Computed properties of Ti4C2SnPb (P2/m)

This crystal was modelled from Ti2CSn (R-3m) by replacing 50% of the Sn by Pb in an ordered pattern.

r2SCAN: meta-GGA DFT (our DFT code), gave the structure
HSE06: hybrid DFT (our DFT code), relaxed for itself
PBEsol: plane-wave DFT (our DFT code), relaxed for itself

Computing times, on virtual CPUs of a shared AMD EPYC server
Method | k-points | One run
r2SCAN (our DFT code) | 11×7×5 | 78 s on 1 CPU
PBEsol (our DFT code) | 11×7×5 | 47 s on 1 CPU
SCAN (VASP) | 11×7×5 | not given
HSE06 (our DFT code) | 9×6×4 | 56 s on 4 CPUs
HSE12s (our DFT code) | 9×6×4 | 58 s on 4 CPUs
PBEsol+DMFT (w2dynamics) | 12×6×6 | not given
One run is the wall time to compute the 8-atom cell from scratch, at fixed geometry with those k-points, plus any analysis of its bands, orbitals and charges, which differs between methods. DMFT's k-points and times are for primitive cells, which can have fewer atoms, and one run covers its bands and all the iterations of its loop.

The formation energy's elemental references include diamond-cubic C. HSE06 tends to make a metal's bands too wide and its moments too large, so a GGA is often nearer to measurement. The density of states is a broadened average over interpolated bands, and can be 20% or more from the value at the Fermi level itself.

The crystal is monoclinic (P2/m). Its primitive cell in JSON:
{"lattice_angstrom": [[3.1988, 0.0, 0.0], [0.0, -5.5461, 0.0018], [0.0, 1.8509, -6.9503]], "species": ["C", "C", "Ti", "Ti", "Ti", "Ti", "Pb", "Sn"], "fractional": [[0.5, 0.0, 0.5], [0.0, 0.5, 0.5], [0.0, 0.7804, 0.3442], [0.5, 0.2828, 0.3458], [0.0, 0.2196, 0.6558], [0.5, 0.7172, 0.6542], [0.0, 0.0, 0.0], [0.5, 0.5, 0.0]]}

At 0 K, PBEsol finds no imaginary vibration at the zone centre. Its r2SCAN energy of mixing from Ti2CSn and Ti2CPb in the R-3m structure is +4 meV/atom.

Formation energy (eV/atom): r2SCAN gives −0.735, HSE06 gives −0.724, PBEsol gives −0.708
Volume per atom (Å³): r2SCAN gives 15.41, HSE06 gives 15.18, PBEsol gives 15.04
Bulk modulus (GPa): r2SCAN gives 130, HSE06 gives 137, PBEsol gives 132
Density of states within 0.4 eV of E_F (states/eV per atom): r2SCAN gives 0.60, HSE06 gives 0.47, PBEsol gives 0.61

It has no band gap in r2SCAN, and the states at the Fermi level are mainly Ti d. It has none in HSE06 or HSE12s either. Dynamical mean-field theory (PBEsol+DMFT in w2dynamics; U = 3.7 eV and J = 0.57 eV on Ti d) describes the paramagnet at 600 K. Such results depend on U and J. The paramagnet is a Fermi liquid. It has a mass enhancement of 1.1 and no large unscreened d moment.